Relaxed structures: Pd6AuSb2

One point defect at a time was put into Pd6AuSb2: Pd vacancy (next to 1 Au, 8 Pd and 3 Sb); Sb vacancy; Au vacancy. The perfect cell has 36 atoms. Its lattice was held, and the atoms relaxed.

Pd6AuSb2 (C2/m), relaxed in PBEsol:
{"group": "C2/m", "cell": {"a": 8.631, "b": 4.134, "c": 8.383, "beta": 103.56}, "sites": [["Au", "2a", 0, 0, 0], ["Pd", "4i", 0.006, 0, 0.3294], ["Pd", "4i", 0.1609, 0.5, 0.5557], ["Pd", "4i", 0.1649, 0.5, 0.8962], ["Sb", "4i", 0.1848, 0.5, 0.2443]]}

A neutral Pd vacancy (next to 1 Au, 8 Pd and 3 Sb) in Pd6AuSb2 (C2/m), 36-atom cell, relaxed in r2SCAN:
35
Lattice="0 -8.1606 0 8.7884 0 0.0361 -1.8288 4.0803 8.3367" pbc="T T T"
Au 0.034 -4.08 0.016
Au 4.463 -5.759 0.062
Au 4.463 -2.402 0.062
Au 0.318 0 0.27
Pd 7.189 -6.227 0.808
Pd 7.189 -1.933 0.808
Pd 3.24 0 0.8
Pd 2.512 -4.08 1.082
Sb 1.143 -6.162 2.095
Sb 5.65 -4.08 2.132
Sb 1.143 -1.999 2.095
Sb 5.691 0 2.059
Pd -0.533 -4.08 2.719
Pd 3.829 -6.068 2.765
Pd 3.829 -2.093 2.765
Pd 2.126 0 3.575
Pd 6.546 -6.149 3.675
Pd 6.546 -2.012 3.675
Pd 2.105 -4.08 3.842
Pd 4.731 0 4.54
Pd 0.301 -2.03 4.613
Pd 0.301 2.03 4.613
Pd 4.723 -4.08 4.708
Pd 3.007 -1.974 5.645
Pd 3.007 1.974 5.645
Pd 7.467 -4.08 5.733
Pd 7.323 0 5.683
Sb 1.212 0 6.115
Sb 5.696 -2.126 6.275
Sb 5.696 2.126 6.275
Sb 1.362 -4.08 6.352
Pd 4.496 0 7.315
Pd 3.921 -4.08 7.519
Pd -0.022 -2.025 7.462
Pd -0.022 2.025 7.462

A neutral Pd vacancy (next to 1 Au, 8 Pd and 3 Sb) in Pd6AuSb2 (C2/m), 36-atom cell, relaxed in PBEsol:
35
Lattice="0 -8.2672 0 8.6307 0 -0.0717 -1.8975 4.1336 8.1652" pbc="T T T"
Au 4.373 -5.928 -0.014
Au 0.024 -4.134 0.021
Au 4.373 -2.339 -0.014
Au 0.23 0 0.216
Pd 7.073 -6.27 0.731
Pd 7.073 -1.998 0.731
Pd 3.126 0 0.751
Pd 2.538 -4.134 0.966
Sb 5.619 0 1.95
Sb 1.072 -6.218 1.992
Sb 5.434 -4.134 1.993
Sb 1.072 -2.049 1.992
Pd 3.689 -6.168 2.664
Pd -0.611 -4.134 2.689
Pd 3.689 -2.1 2.664
Pd 6.369 -6.218 3.53
Pd 6.369 -2.049 3.53
Pd 1.998 0 3.456
Pd 2.014 -4.134 3.699
Pd 4.589 0 4.368
Pd 0.274 -2.049 4.51
Pd 0.274 2.049 4.51
Pd 4.598 -4.134 4.56
Pd 7.295 -4.134 5.445
Pd 2.94 -2.023 5.443
Pd 7.19 0 5.424
Pd 2.94 2.023 5.443
Sb 1.198 0 6.039
Sb 5.585 -2.129 6.108
Sb 5.585 2.129 6.108
Sb 1.277 -4.134 6.195
Pd 4.247 0 7.108
Pd 3.817 -4.134 7.338
Pd -0.204 -2.07 7.297
Pd -0.204 2.07 7.297

A neutral Sb vacancy in Pd6AuSb2 (C2/m), 36-atom cell, relaxed in r2SCAN:
35
Lattice="0 -8.1606 0 8.7884 0 0.0361 -1.8288 4.0803 8.3367" pbc="T T T"
Pd 6.88 -6.083 0.838
Pd 6.88 -2.078 0.838
Pd 3.077 0 0.863
Pd 2.414 -4.08 1.08
Sb 5.618 0 2.011
Sb 1.295 -6.212 2.196
Sb 5.743 -4.08 2.194
Sb 1.295 -1.949 2.196
Pd 3.966 -6.046 2.696
Pd -0.347 -4.08 2.684
Pd 3.966 -2.115 2.696
Pd -0.475 0 2.657
Pd 6.707 -6.129 3.714
Pd 6.707 -2.032 3.714
Pd 2.216 0 3.774
Pd 2.202 -4.08 3.878
Pd 4.833 0 4.498
Pd 4.838 -4.08 4.735
Pd 0.478 -1.944 4.802
Pd 0.478 1.944 4.802
Pd 7.564 -4.08 5.578
Pd 3.148 -1.997 5.579
Pd 3.148 1.997 5.579
Pd 7.518 0 5.659
Sb 5.804 -2.046 6.244
Sb 5.804 2.046 6.244
Sb 1.33 -4.08 6.376
Pd 4.39 0 7.237
Pd 3.756 -4.08 7.578
Pd -0.263 -2.158 7.606
Pd -0.263 2.158 7.606
Au 2.385 -1.594 8.182
Au 2.385 1.594 8.182
Au 6.635 -4.08 8.253
Au 6.914 0 8.34

A neutral Sb vacancy in Pd6AuSb2 (C2/m), 36-atom cell, relaxed in PBEsol:
35
Lattice="0 -8.2672 0 8.6307 0 -0.0717 -1.8975 4.1336 8.1652" pbc="T T T"
Pd 6.845 -6.179 0.743
Pd 6.845 -2.089 0.743
Pd 2.942 0 0.766
Pd 2.457 -4.134 1.001
Sb 5.473 0 1.887
Sb 5.512 -4.134 1.968
Sb 1.165 -6.27 2.073
Sb 1.165 -1.998 2.073
Pd 3.811 -6.158 2.606
Pd 3.811 -2.109 2.606
Pd -0.452 -4.134 2.661
Pd -0.551 0 2.689
Pd 6.497 -6.191 3.561
Pd 6.497 -2.076 3.561
Pd 2.105 0 3.647
Pd 2.112 -4.134 3.739
Pd 4.699 0 4.362
Pd 4.709 -4.134 4.556
Pd 0.413 -1.992 4.666
Pd 0.413 1.992 4.666
Pd -1.262 -4.134 5.445
Pd 3.056 -2.03 5.387
Pd 3.056 2.03 5.387
Pd -1.264 0 5.495
Sb 5.649 -2.062 6.083
Sb 5.649 2.062 6.083
Sb 1.261 -4.134 6.208
Pd 4.157 0 7.065
Pd 3.69 -4.134 7.345
Pd -0.375 -2.129 7.396
Pd -0.375 2.129 7.396
Au 2.27 -1.72 7.972
Au 2.27 1.72 7.972
Au 6.542 -4.134 8.058
Au 6.7 0 8.073

A neutral Au vacancy in Pd6AuSb2 (C2/m), 36-atom cell, relaxed in r2SCAN:
{"group": "C2/m", "cell": {"a": 17.07, "b": 8.161, "c": 8.789, "beta": 102.14}, "sites": [["Au", "2b", 0, 0.5, 0], ["Au", "4h", 0, 0.1983, 0.5], ["Pd", "4i", 0.0432, 0.5, 0.3675], ["Pd", "4i", 0.0572, 0, 0.2882], ["Pd", "4i", 0.1566, 0, 0.0195], ["Pd", "4i", 0.1645, 0.5, 0.0001], ["Pd", "4i", 0.2127, 0.5, 0.3373], ["Pd", "4i", 0.2261, 0, 0.3447], ["Pd", "8j", 0.0536, 0.2513, 0.8295], ["Pd", "8j", 0.1618, 0.2409, 0.5075], ["Pd", "8j", 0.2251, 0.2476, 0.8399], ["Sb", "4i", 0.1236, 0.5, 0.6833], ["Sb", "4i", 0.1303, 0, 0.7057], ["Sb", "8j", 0.1185, 0.2593, 0.1805]]}

A neutral Au vacancy in Pd6AuSb2 (C2/m), 36-atom cell, relaxed in PBEsol:
{"group": "C2/m", "cell": {"a": 16.766, "b": 8.267, "c": 8.631, "beta": 103.56}, "sites": [["Au", "2b", 0, 0.5, 0], ["Au", "4h", 0, 0.2063, 0.5], ["Pd", "4i", 0.0426, 0.5, 0.3637], ["Pd", "4i", 0.0557, 0, 0.2919], ["Pd", "4i", 0.1582, 0, 0.0152], ["Pd", "4i", 0.1661, 0.5, 0.998], ["Pd", "4i", 0.2124, 0.5, 0.3344], ["Pd", "4i", 0.2265, 0, 0.3441], ["Pd", "8j", 0.0527, 0.2506, 0.8361], ["Pd", "8j", 0.1629, 0.2417, 0.5022], ["Pd", "8j", 0.2243, 0.2475, 0.8378], ["Sb", "4i", 0.1228, 0.5, 0.6808], ["Sb", "4i", 0.1275, 0, 0.6975], ["Sb", "8j", 0.1174, 0.2553, 0.1757]]}
